Relaxed structures: Pt2SSeTe2

Films of Pt2SSeTe2 with (11-20) faces were cut to different thicknesses. Each has the bulk's composition, and bare surfaces. The in-plane lattice was held at the bulk's, and all atoms relaxed.

Pt2SSeTe2 (P3m1), relaxed in PBEsol (VASP):
{"group": "P3m1", "cell": {"a": 3.872, "c": 9.698}, "sites": [["Pt", "1b", "1/3", "2/3", 0.4994], ["Pt", "1b", "1/3", "2/3", 0.9864], ["S", "1a", 0, 0, 0.8707], ["Se", "1a", 0, 0, 0.3702], ["Te", "1c", "2/3", "1/3", 0.1293], ["Te", "1c", "2/3", "1/3", 0.644]]}

The (11-20) surface of Pt2SSeTe2 (P3m1), 3.9 Å film, relaxed in PBEsol (VASP):
12
Lattice="9.6976 0 0 0 6.7073 0 0 0 14.9406" pbc="T T F"
Se 6.013 2.795 5.972
Te 3.559 6.148 6.123
Te 7.892 6.148 7.037
S 1.657 2.795 7.193
Pt 0.098 1.118 7.47
Pt 5.025 1.118 7.47
Pt 0.098 4.472 7.47
Pt 5.025 4.472 7.47
S 1.657 6.148 7.747
Te 7.892 2.795 7.904
Te 3.559 2.795 8.818
Se 6.013 6.148 8.969

The (11-20) surface of Pt2SSeTe2 (P3m1), 5.8 Å film, relaxed in PBEsol (VASP):
18
Lattice="9.6976 0 0 0 6.7073 0 0 0 16.8812" pbc="T T F"
Se 6.1 3.234 6.616
Te 3.434 5.74 6.591
Te 8.431 5.743 6.577
Pt 4.88 1.141 6.692
S 1.278 3.176 6.747
Pt 0.164 1.153 6.767
Te 3.275 2.338 8.441
Te 8.196 2.346 8.441
Pt 0.087 4.435 8.441
Pt 4.83 4.451 8.441
S 1.458 6.547 8.441
Se 6.313 6.579 8.441
Pt 0.164 1.153 10.114
S 1.278 3.176 10.135
Pt 4.88 1.141 10.189
Se 6.1 3.234 10.265
Te 3.434 5.74 10.29
Te 8.431 5.743 10.304

The (11-20) surface of Pt2SSeTe2 (P3m1), 7.8 Å film, relaxed in PBEsol (VASP):
24
Lattice="9.6976 0 0 0 6.7073 0 0 0 18.8218" pbc="T T F"
Te 3.822 5.574 6.298
Se 5.811 3.438 6.362
Te 8.603 5.67 6.482
Pt 4.881 1.195 6.627
S 1.176 3.213 6.767
Pt 0.237 1.138 6.873
Te 3.428 2.303 8.462
Te 8.223 2.305 8.475
Pt 0.033 4.43 8.524
Pt 4.86 4.483 8.48
Se 6.183 6.639 8.499
S 1.23 6.563 8.556
Pt 0.033 1.076 10.297
Pt 4.86 1.129 10.342
S 1.23 3.209 10.266
Se 6.183 3.285 10.323
Te 8.223 5.659 10.347
Te 3.428 5.657 10.36
Pt 0.237 4.492 11.949
S 1.176 6.567 12.055
Pt 4.881 4.549 12.194
Te 8.603 2.316 12.34
Se 5.811 0.084 12.459
Te 3.822 2.22 12.523
